Relaxed structures: Nb2S5

Sheets with different numbers of (001) layers were taken from layered Nb2S5, stacked as in the bulk. Each sheet stands free in vacuum, and its atoms and in-plane lattice relaxed.

Nb2S5 (Pmmn), relaxed in r2SCAN+D3(BJ):
{"group": "Pmmn", "origin": 2, "cell": {"a": 4.554, "b": 14.503, "c": 5.868}, "sites": [["Nb", "4e", 0.25, 0.099, 0.8876], ["S", "2a", 0.25, 0.25, 0.0376], ["S", "4e", 0.25, 0.1068, 0.5254], ["S", "4e", 0.25, 0.573, 0.967]]}

Nb2S5 (Pmmn), relaxed in rVV10:
{"group": "Pmmn", "origin": 2, "cell": {"a": 4.569, "b": 14.721, "c": 5.865}, "sites": [["Nb", "4e", 0.25, 0.0998, 0.8871], ["S", "2a", 0.25, 0.25, 0.0386], ["S", "4e", 0.25, 0.1075, 0.5205], ["S", "4e", 0.25, 0.5729, 0.9617]]}

Nb2S5 (Pmmn), relaxed in r2SCAN+rVV10:
{"group": "Pmmn", "origin": 2, "cell": {"a": 4.56, "b": 14.512, "c": 5.86}, "sites": [["Nb", "4e", 0.25, 0.0988, 0.8869], ["S", "2a", 0.25, 0.25, 0.0363], ["S", "4e", 0.25, 0.1061, 0.5238], ["S", "4e", 0.25, 0.573, 0.9677]]}

A sheet of Nb2S5 (Pmmn), 1 layer, relaxed in r2SCAN+D3(BJ):
14
Lattice="4.527 0 0 0 14.4817 0 0 0 18.5652" pbc="T T F"
S 2.264 5.396 6.63
S 2.264 9.086 6.63
Nb 2.264 5.104 8.734
Nb 2.264 9.378 8.734
S 0 0 8.8
S 2.264 2.569 8.966
S 2.264 11.913 8.966
S 0 4.672 9.599
S 0 9.81 9.599
Nb 0 2.137 9.831
S 2.264 7.241 9.765
Nb 0 12.345 9.831
S 0 1.845 11.935
S 0 12.637 11.935

A sheet of Nb2S5 (Pmmn), 1 layer, relaxed in rVV10:
14
Lattice="4.5255 0 0 0 14.731 0 0 0 18.5652" pbc="T T F"
S 2.263 5.564 6.663
S 2.263 9.167 6.663
S 0 0 8.74
Nb 2.263 5.211 8.78
Nb 2.263 9.52 8.78
S 2.263 2.623 8.887
S 2.263 12.108 8.887
S 0 4.743 9.678
S 0 9.988 9.678
Nb 0 2.154 9.785
S 2.263 7.365 9.825
Nb 0 12.577 9.785
S 0 1.802 11.903
S 0 12.929 11.903

A sheet of Nb2S5 (Pmmn), 1 layer, relaxed in r2SCAN+rVV10:
14
Lattice="4.5247 0 0 0 14.4937 0 0 0 18.5652" pbc="T T F"
S 2.262 5.41 6.639
S 2.262 9.083 6.639
Nb 2.262 5.108 8.741
Nb 2.262 9.385 8.741
S 0 0 8.795
S 2.262 2.572 8.958
S 2.262 11.922 8.958
S 0 4.675 9.607
S 0 9.818 9.607
Nb 0 2.138 9.824
S 2.262 7.247 9.771
Nb 0 12.355 9.824
S 0 1.837 11.927
S 0 12.657 11.927

A sheet of Nb2S5 (Pmmn), 2 layers, relaxed in r2SCAN+D3(BJ):
28
Lattice="4.5438 0 0 0 14.4544 0 0 0 24.2637" pbc="T T F"
S 2.272 5.278 6.418
S 2.272 9.176 6.418
Nb 2.272 5.061 8.532
Nb 2.272 9.393 8.532
S 0 0 8.82
S 2.272 2.545 8.916
S 2.272 11.909 8.916
S 0 4.662 9.39
S 0 9.792 9.39
S 2.272 7.227 9.47
Nb 0 2.164 9.789
Nb 0 12.29 9.789
S 0 2.017 11.912
S 0 12.438 11.912
S 2.272 5.211 12.352
S 2.272 9.244 12.352
Nb 2.272 5.063 14.475
Nb 2.272 9.391 14.475
S 0 0 14.794
S 2.272 2.565 14.874
S 2.272 11.89 14.874
S 0 4.682 15.348
S 0 9.772 15.348
S 2.272 7.227 15.444
Nb 0 2.166 15.732
Nb 0 12.288 15.732
S 0 1.949 17.845
S 0 12.505 17.845

A sheet of Nb2S5 (Pmmn), 2 layers, relaxed in rVV10:
28
Lattice="4.5573 0 0 0 14.6726 0 0 0 24.2637" pbc="T T F"
S 2.279 5.406 6.408
S 2.279 9.267 6.408
Nb 2.279 5.155 8.541
Nb 2.279 9.517 8.541
S 0 0 8.809
S 2.279 2.588 8.873
S 2.279 12.085 8.873
S 0 4.732 9.424
S 0 9.941 9.424
S 2.279 7.336 9.5
Nb 0 2.187 9.781
Nb 0 12.486 9.781
S 0 2.036 11.928
S 0 12.636 11.928
S 2.279 5.3 12.335
S 2.279 9.373 12.335
Nb 2.279 5.15 14.483
Nb 2.279 9.523 14.483
S 0 0 14.764
S 2.279 2.604 14.839
S 2.279 12.068 14.839
S 0 4.748 15.391
S 0 9.924 15.391
S 2.279 7.336 15.454
Nb 0 2.181 15.723
Nb 0 12.492 15.723
S 0 1.93 17.855
S 0 12.742 17.855

A sheet of Nb2S5 (Pmmn), 2 layers, relaxed in r2SCAN+rVV10:
28
Lattice="4.5461 0 0 0 14.4616 0 0 0 24.2637" pbc="T T F"
S 2.273 5.285 6.419
S 2.273 9.177 6.419
Nb 2.273 5.064 8.533
Nb 2.273 9.398 8.533
S 0 0 8.826
S 2.273 2.548 8.916
S 2.273 11.914 8.916
S 0 4.665 9.388
S 0 9.796 9.388
S 2.273 7.231 9.471
Nb 0 2.168 9.789
Nb 0 12.294 9.789
S 0 2.026 11.915
S 0 12.436 11.915
S 2.273 5.205 12.349
S 2.273 9.257 12.349
Nb 2.273 5.063 14.474
Nb 2.273 9.398 14.474
S 0 0 14.792
S 2.273 2.565 14.876
S 2.273 11.896 14.876
S 0 4.683 15.348
S 0 9.778 15.348
S 2.273 7.231 15.438
Nb 0 2.167 15.731
Nb 0 12.295 15.731
S 0 1.946 17.844
S 0 12.516 17.844
